Tetragonal CsAuH3 from first principles

The starting structure is a calculated one, made by putting other elements into a structure from the Materials Project or the Crystallography Open Database and relaxing it with the learned potential PET-OMat.

Structure relaxed by r2SCAN in our DFT code. Also run on that structure: the hybrid HSE06 (our DFT code). Relaxed separately: PBEsol (our DFT code).

Computing times, on virtual CPUs of a shared AMD EPYC server
Method | k-points | One run
r2SCAN (our DFT code) | 6×6×6 | 38 s on 1 CPU
PBEsol (our DFT code) | 6×6×6 | 17 s on 1 CPU
r2SCAN+D3(BJ) (our DFT code) | 6×6×6 | 31 s on 1 CPU
HSE06 (our DFT code) | 3×3×3 | 31 s on 1 CPU
HISS (our DFT code) | 3×3×3 | 35 s on 1 CPU
HSE06+BSE (VASP) | 6×6×6 | not given
One run is the wall time to compute the 10-atom cell from scratch, at fixed geometry with those k-points, plus any analysis of its bands, orbitals and charges, which differs between methods. The time of a method with +BSE in its name includes its semilocal bands and screening, but not the run whose gap it borrows.

The crystal is tetragonal (I4/mmm). Its primitive cell in fractional coordinates:
a, b, c = 6.425, 6.425, 6.425 Å; α, β, γ = 119.95°, 119.95°, 90.09°
H 0.1817 0.1817 0
H 0.8183 0.8183 0
H 0.3199 0.3199 0.6397
H 0.6801 0.6801 0.3603
H 0.3199 0.6801 0
H 0.6801 0.3199 0
Cs 0.75 0.25 0.5
Cs 0.25 0.75 0.5
Au 0 0 0
Au 0.5 0.5 0

At 0 K, r2SCAN finds no imaginary vibration at the zone centre.

Property | Method and value
Band gap (eV) | r2SCAN gives 3.17, HSE06 gives 3.67, PBEsol gives 2.42
Formation energy (eV/atom) | r2SCAN gives −0.263, PBEsol gives −0.231
Volume per atom (Å³) | r2SCAN gives 18.76, PBEsol gives 17.36
Mean static permittivity | r2SCAN gives 7.6, PBEsol gives 9.0
Bulk modulus (GPa) | PBEsol gives 15
Harmonic-mean electron mass (m_e) | PBEsol gives 0.339

In r2SCAN the gap is indirect; the valence edge is mainly H s, Au s and Au d. BLYP in the program VASP disagrees on the volume per atom, giving 22.20 Å³. The machine-learned potential SevenNet-0 has no result, as it relaxes the crystal to another structure. Excitons were added by the Bethe-Salpeter equation (HSE06+BSE, in VASP), on r2SCAN bands moved rigidly to the gap of HSE06. In tests, such excitons' binding energies lay 10 to 90% above those of published calculations. The ions are held still. In a polar crystal their screening weakens the real binding, at times severalfold if it is well under 1 eV. The equation's k-mesh and limited bands can put its refractive index 5% off, or 10% near the absorption edge. HSE06's gap is often 1 to 3 eV too narrow in a wide-gap crystal, and about 1 eV in a thin film, which puts the excitons too low by as much, and an index up to 15% too high. In HSE06+BSE, the lowest direct exciton's binding energy is 0.61 eV, the lowest bright exciton's energy is 3.11 eV and the mean refractive index at 589 nm is 2.47. The binding energy counts from the smallest direct gap, and that exciton is bright.